Relaxed structures: K2NbBiO6

In K2NbBiO6, one Nb atom in 4 was replaced by Mo or Ta. All runs used one cell of 40 atoms, in which the atoms and the lattice relaxed.

Mo substituting for Nb in K2NbBiO6 (Fm-3m), 1 in 4, relaxed in PBE (VASP):
{"group": "Pm-3m", "cell": {"a": 8.279}, "sites": [["Bi", "1b", 0.5, 0.5, 0.5], ["Bi", "3d", 0, 0, 0.5], ["K", "8g", 0.2507, 0.2507, 0.2507], ["Mo", "1a", 0, 0, 0], ["Nb", "3c", 0, 0.5, 0.5], ["O", "6e", 0, 0, 0.2331], ["O", "6f", 0.2415, 0.5, 0.5], ["O", "12h", 0, 0.2595, 0.5]]}

Ta substituting for Nb in K2NbBiO6 (Fm-3m), 1 in 4, relaxed in PBE (VASP):
{"group": "Pm-3m", "cell": {"a": 8.248}, "sites": [["Bi", "1b", 0.5, 0.5, 0.5], ["Bi", "3d", 0, 0, 0.5], ["K", "8g", 0.2502, 0.2502, 0.2502], ["Nb", "3c", 0, 0.5, 0.5], ["O", "6e", 0, 0, 0.2421], ["O", "6f", 0.2418, 0.5, 0.5], ["O", "12h", 0, 0.2582, 0.5], ["Ta", "1a", 0, 0, 0]]}
